Crystal record: Pt7Pd2 (P-62m)

Pt7Pd2 was built from Ni7Cu2 (P-62m) by replacing Cu by Pd, then replacing Ni by Pt.

The geometry is from PBEsol (our DFT code, 420 eV cutoff) under symmetry constraints. Single-point runs followed with MGGAC (VASP). Values from the hybrid HSE06 (our DFT code) and the machine-learned potential PET-OMat-S follow a separate relaxation.

Computing times, on virtual CPUs of a shared AMD EPYC server
Method | k-points | One run
PBEsol (our DFT code) | 5×5×12 | 51 s on 1 CPU
MGGAC (VASP) | 5×5×12 | not given
r2SCAN (our DFT code) | 5×5×12 | 41 s on 1 CPU
HSE06 (our DFT code) | 5×5×11 | 52 s on 8 CPUs
PET-OMat-S | n/a | under 1 s on 1 CPU
PBEsol+DMFT (w2dynamics) | 14×6×6 | not given
One run is the wall time to compute the 9-atom cell from scratch, at fixed geometry with those k-points, plus any analysis of its bands, orbitals and charges, which differs between methods. DMFT's k-points and times are for primitive cells, which can have fewer atoms, and one run covers its bands and all the iterations of its loop.

A machine-learned potential finds that this structure, once disturbed, distorts and gains at least 95 meV per atom. HSE06 tends to make a metal's bands too wide and its moments too large, so a GGA is often nearer to measurement. MGGAC is a meta-GGA whose exchange comes from a model hole and depends on the kinetic energy density alone. The density of states is a broadened average over interpolated bands, and can be 20% or more from the value at the Fermi level itself.

The crystal is hexagonal, P-62m (No. 189), with a = 7.634 Å, c = 2.687 Å. Its sites are Pt 1a (0, 0, 0), 3f (0, 0.3584, 0), 3g (0, 0.6885, 1/2); Pd 2d (1/3, 2/3, 1/2).

Property | PBEsol | HSE06 | PET-OMat-S | MGGAC
Formation energy (eV/atom) | 0.088 | 0.088 | 0.071 | n/a
Volume per atom (Å³) | 15.07 | 15.22 | 15.68 | n/a
Bulk modulus (GPa) | 263 | n/a | 218 | n/a
Density of states at E_F (states/eV per atom) | 1.87 | 1.28 | n/a | 1.66
Shear modulus (GPa) | 37 | n/a | 23 | n/a
Debye temperature from elasticity (K) | 190 | n/a | 151 | n/a
Highest phonon at Γ (cm⁻¹) | 202 | 190 | 184 | n/a

It has no band gap in PBEsol, and the states at the Fermi level are mainly Pt d. It has none in HSE06 either. Dynamical mean-field theory (PBEsol+DMFT in w2dynamics; U = 5.1 eV and J = 0.7 eV on Pd d) describes the paramagnet at 600 K. Such results depend on U and J. The paramagnet is a Fermi liquid. It has a mass enhancement of 1.0 and no large unscreened d moment.

At 0 K, PBEsol finds it unstable, with imaginary vibration at the zone centre (down to 55i cm⁻¹). In PBEsol it is unstable against its elements.